ZrGeO4 (Pmmm)

This crystal was built from SnGeO4 (Pmmm; itself made from SnO2 by substitution) by replacing Sn by Zr.

Method
Structure relaxed by PBE in the program VASP. Relaxed separately: the machine-learned potential MACE-MPA-0.

Computing times, on virtual CPUs of a shared server
Method | k-points | One run
PBE (VASP) | 9×4×4 | 3.2 min on 1 CPU
MACE-MPA-0 | n/a | under 1 s on 1 CPU
One run is the wall time to compute the 12-atom cell from scratch, at fixed geometry with those k-points, plus any analysis of its bands, orbitals and charges, which differs between methods.

Structure
The crystal is orthorhombic (Pmmm). Its primitive cell in JSON:
{"lattice_angstrom": [[3.1007, 0.0, 0.0], [0.0, 6.7304, 0.0], [0.0, 0.0, 6.6783]], "species": ["O", "O", "O", "O", "O", "O", "O", "O", "Ge", "Ge", "Zr", "Zr"], "fractional": [[0.5, 0.6913, 0.5], [0.5, 0.3087, 0.5], [0.0, 0.0, 0.6813], [0.0, 0.0, 0.3187], [0.5, 0.1958, 0.0], [0.5, 0.8042, 0.0], [0.0, 0.5, 0.2102], [0.0, 0.5, 0.7898], [0.5, 0.0, 0.5], [0.0, 0.5, 0.5], [0.0, 0.0, 0.0], [0.5, 0.5, 0.0]]}

Stability
At 0 K, PBE finds no imaginary vibration at the zone centre, though MACE-MPA-0 finds a vibration that is very soft or unstable.

Properties
Property | PBE | MACE-MPA-0
Band gap (eV) | 0.84 | n/a
Formation energy (eV/atom) | −2.402 | −2.522
Volume per atom (Å³) | 11.61 | 11.66
Bulk modulus (GPa) | 188 | 193
Harmonic-mean electron mass (m_e) | 0.262 | n/a
Harmonic-mean hole mass (m_e) | 2.13 | n/a

In PBE the gap is direct; the valence edge is mainly O p. The force field rigid-ion Morse disagrees on the bulk modulus, giving 270 GPa.

Experiment
A sample of this composition has been made, with a cell that fits I41/amd (Hirano et al., 2002).